Relaxed structures: PtPdGeSi

Films of PtPdGeSi with (100) faces were cut to different thicknesses. Each has the bulk's composition, and bare surfaces. Indices refer to the conventional cell of the ordered crystal (Pmn21). The in-plane lattice was held at the bulk's, and all atoms relaxed.

The (100) surface of PtPdGeSi (Pmn21), 3.6 Å film, relaxed in PBEsol (Quantum ESPRESSO):
8
Lattice="5.6835 0 0 0 6.0454 0 0 0 14.7892" pbc="T T F"
Ge 0 0 5.947
Si 2.842 3.023 6.233
Pt 1.43 1.511 7.394
Pd 4.286 1.511 7.394
Pd 1.398 4.534 7.395
Pt 4.253 4.534 7.395
Si 2.842 0 8.556
Ge 0 3.023 8.843

The (100) surface of PtPdGeSi (Pmn21), 5.4 Å film, relaxed in PBEsol (Quantum ESPRESSO):
12
Lattice="5.6835 0 0 0 6.0454 0 0 0 16.5783" pbc="T T F"
Ge 5.288 0.409 6.484
Si 2.463 2.663 6.642
Pd 1.497 4.856 6.638
Pt 4.255 4.202 6.704
Pt 1.451 1.171 8.289
Pd 4.21 1.786 8.289
Ge 0.333 3.486 8.289
Si 3.175 5.569 8.289
Si 2.463 2.663 9.936
Pt 4.255 4.202 9.874
Pd 1.497 4.856 9.941
Ge 5.288 0.409 10.094

The (100) surface of PtPdGeSi (Pmn21), 7.2 Å film, relaxed in PBEsol (Quantum ESPRESSO):
16
Lattice="5.6835 0 0 0 6.0454 0 0 0 18.3675" pbc="T T F"
Ge 5.245 0.44 6.428
Si 2.443 2.671 6.635
Pt 4.25 4.199 6.708
Pd 1.475 4.847 6.67
Pt 1.457 1.17 8.206
Pd 4.189 1.815 8.324
Ge 0.303 3.488 8.319
Si 3.21 5.551 8.292
Ge 5.38 0.465 10.048
Pd 1.495 4.838 10.043
Si 2.474 2.528 10.075
Pt 4.226 4.193 10.161
Pt 1.433 1.176 11.66
Pd 4.208 1.825 11.697
Si 3.24 5.694 11.733
Ge 0.439 3.463 11.939
